Monoclinic Hf7ZrC8 from first principles

The starting structure is that of HfC (Fm-3m), with 1/8 of the Hf replaced by Zr in one ordered arrangement.

Structure relaxed by PBE in the program VASP. Relaxed separately: the machine-learned potential PET-OMat-S.

Computing times, on virtual CPUs of a shared server
Method | k-points | One run
PBE (VASP) | 7×7×4 | 3.9 min on 4 CPUs
PET-OMat-S | n/a | under 1 s on 1 CPU
One run is the wall time to compute the 16-atom cell from scratch, at fixed geometry with those k-points, plus any analysis of its bands, orbitals and charges, which differs between methods.

The density of states is a broadened average over interpolated bands, and can be 20% or more from the value at the Fermi level itself. The formation energy's elemental references include diamond-cubic C.

Property | PBE | PET-OMat-S
Formation energy (eV/atom) | −1.003 | −0.994
Bulk modulus (GPa) | n/a | 232
Density of states within 0.4 eV of E_F (states/eV per atom) | 0.14 | n/a

At 0 K, PET-OMat-S finds no imaginary vibration in a supercell of 64 atoms.

data_Hf7ZrC8
_symmetry_space_group_name_H-M 'C2/m'
_symmetry_Int_Tables_number 12
_cell_length_a 10.407
_cell_length_b 4.655
_cell_length_c 9.311
_cell_angle_alpha 90
_cell_angle_beta 116.56
_cell_angle_gamma 90
loop_
_atom_site_label
_atom_site_fract_x
_atom_site_fract_y
_atom_site_fract_z
C1 0.2499 0 0.6249
C2 0.0002 0 0.2515
C3 0.2515 0 0.1258
C4 0 0.5 0.5
C5 0 0.5 0
Zr1 0 0 0
Hf1 0.2502 0 0.3753
Hf2 0.5004 0 0.2506
Hf3 0.7502 0 0.1253
Hf4 0 0 0.5